Relaxed structures: SnSiTe

Biaxial strain was applied to SnSiTe in the (001) plane. Positive strain is tensile. Indices refer to the conventional cell of the ordered crystal (P4/nmm). The atoms and the rest of the lattice relaxed, so that the only stress is the imposed one.

SnSiTe (P4/nmm), relaxed in rev-vdW-DF2 (CP2K):
{"group": "P4/nmm", "origin": 2, "cell": {"a": 3.803, "c": 11.003}, "sites": [["Si", "2a", 0.25, 0.75, 0], ["Sn", "2c", 0.25, 0.25, 0.7731], ["Te", "2c", 0.25, 0.25, 0.3643]]}

SnSiTe (P4/nmm), +0.8% biaxial strain in the (001) plane, relaxed in r2SCAN+rVV10 (our DFT code):
{"group": "P4/nmm", "origin": 2, "cell": {"a": 3.763, "c": 10.695}, "sites": [["Si", "2a", 0.25, 0.75, 0], ["Sn", "2c", 0.25, 0.25, 0.7741], ["Te", "2c", 0.25, 0.25, 0.3605]]}

SnSiTe (P4/nmm), +0.8% biaxial strain in the (001) plane, relaxed in rVV10 (our DFT code):
{"group": "P4/nmm", "origin": 2, "cell": {"a": 3.832, "c": 10.957}, "sites": [["Si", "2a", 0.25, 0.75, 0], ["Sn", "2c", 0.25, 0.25, 0.7729], ["Te", "2c", 0.25, 0.25, 0.3655]]}

SnSiTe (P4/nmm), +0.8% biaxial strain in the (001) plane, relaxed in rev-vdW-DF2 (CP2K):
{"group": "P4/nmm", "origin": 2, "cell": {"a": 3.833, "c": 10.93}, "sites": [["Si", "2a", 0.25, 0.75, 0], ["Sn", "2c", 0.25, 0.25, 0.7724], ["Te", "2c", 0.25, 0.25, 0.3642]]}

SnSiTe (P4/nmm), +1.6% biaxial strain in the (001) plane, relaxed in r2SCAN+rVV10 (our DFT code):
{"group": "P4/nmm", "origin": 2, "cell": {"a": 3.793, "c": 10.613}, "sites": [["Si", "2a", 0.25, 0.75, 0], ["Sn", "2c", 0.25, 0.25, 0.7729], ["Te", "2c", 0.25, 0.25, 0.3608]]}

SnSiTe (P4/nmm), +1.6% biaxial strain in the (001) plane, relaxed in rVV10 (our DFT code):
{"group": "P4/nmm", "origin": 2, "cell": {"a": 3.863, "c": 10.88}, "sites": [["Si", "2a", 0.25, 0.75, 0], ["Sn", "2c", 0.25, 0.25, 0.772], ["Te", "2c", 0.25, 0.25, 0.3655]]}

SnSiTe (P4/nmm), +1.6% biaxial strain in the (001) plane, relaxed in rev-vdW-DF2 (CP2K):
{"group": "P4/nmm", "origin": 2, "cell": {"a": 3.864, "c": 10.85}, "sites": [["Si", "2a", 0.25, 0.75, 0], ["Sn", "2c", 0.25, 0.25, 0.7714], ["Te", "2c", 0.25, 0.25, 0.3644]]}

SnSiTe (P4/nmm), +2.4% biaxial strain in the (001) plane, relaxed in r2SCAN+rVV10 (our DFT code):
{"group": "P4/nmm", "origin": 2, "cell": {"a": 3.823, "c": 10.54}, "sites": [["Si", "2a", 0.25, 0.75, 0], ["Sn", "2c", 0.25, 0.25, 0.7718], ["Te", "2c", 0.25, 0.25, 0.3613]]}

SnSiTe (P4/nmm), +2.4% biaxial strain in the (001) plane, relaxed in rVV10 (our DFT code):
{"group": "P4/nmm", "origin": 2, "cell": {"a": 3.893, "c": 10.794}, "sites": [["Si", "2a", 0.25, 0.75, 0], ["Sn", "2c", 0.25, 0.25, 0.7712], ["Te", "2c", 0.25, 0.25, 0.3658]]}

SnSiTe (P4/nmm), +2.4% biaxial strain in the (001) plane, relaxed in rev-vdW-DF2 (CP2K):
{"group": "P4/nmm", "origin": 2, "cell": {"a": 3.894, "c": 10.761}, "sites": [["Si", "2a", 0.25, 0.75, 0], ["Sn", "2c", 0.25, 0.25, 0.7704], ["Te", "2c", 0.25, 0.25, 0.365]]}

SnSiTe (P4/nmm), +2.4% biaxial strain in the (001) plane, other dimensions held, relaxed in r2SCAN+rVV10 (our DFT code):
{"group": "P4/nmm", "origin": 2, "cell": {"a": 3.823, "c": 10.768}, "sites": [["Si", "2a", 0.25, 0.75, 0], ["Sn", "2c", 0.25, 0.25, 0.7743], ["Te", "2c", 0.25, 0.25, 0.3568]]}

SnSiTe (P4/nmm), +2.4% biaxial strain in the (001) plane, other dimensions held, relaxed in rVV10 (our DFT code):
{"group": "P4/nmm", "origin": 2, "cell": {"a": 3.893, "c": 11.038}, "sites": [["Si", "2a", 0.25, 0.75, 0], ["Sn", "2c", 0.25, 0.25, 0.7731], ["Te", "2c", 0.25, 0.25, 0.3618]]}

SnSiTe (P4/nmm), +2.4% biaxial strain in the (001) plane, other dimensions held, relaxed in rev-vdW-DF2 (CP2K):
{"group": "P4/nmm", "origin": 2, "cell": {"a": 3.894, "c": 11.004}, "sites": [["Si", "2a", 0.25, 0.75, 0], ["Sn", "2c", 0.25, 0.25, 0.7728], ["Te", "2c", 0.25, 0.25, 0.3606]]}
